Relaxed structures: Zr4PtZn

In Zr4PtZn, every Zr atom was replaced by Sc, Ti, Nb or Hf. Each began in the structure of Zr4PtZn, and the atoms and the lattice relaxed within its symmetry.

Ti4PtZn (C2/m), held on the lattice of Zr4PtZn, relaxed in LDA (Quantum ESPRESSO):
{"group": "C2/m", "cell": {"a": 11.14, "b": 3.296, "c": 6.477, "beta": 106.52}, "sites": [["Pt", "2a", 0, 0, 0], ["Ti", "4i", 0.1608, 0.5, 0.839], ["Ti", "4i", 0.1637, 0.5, 0.3258], ["Zn", "2c", 0, 0, 0.5]]}
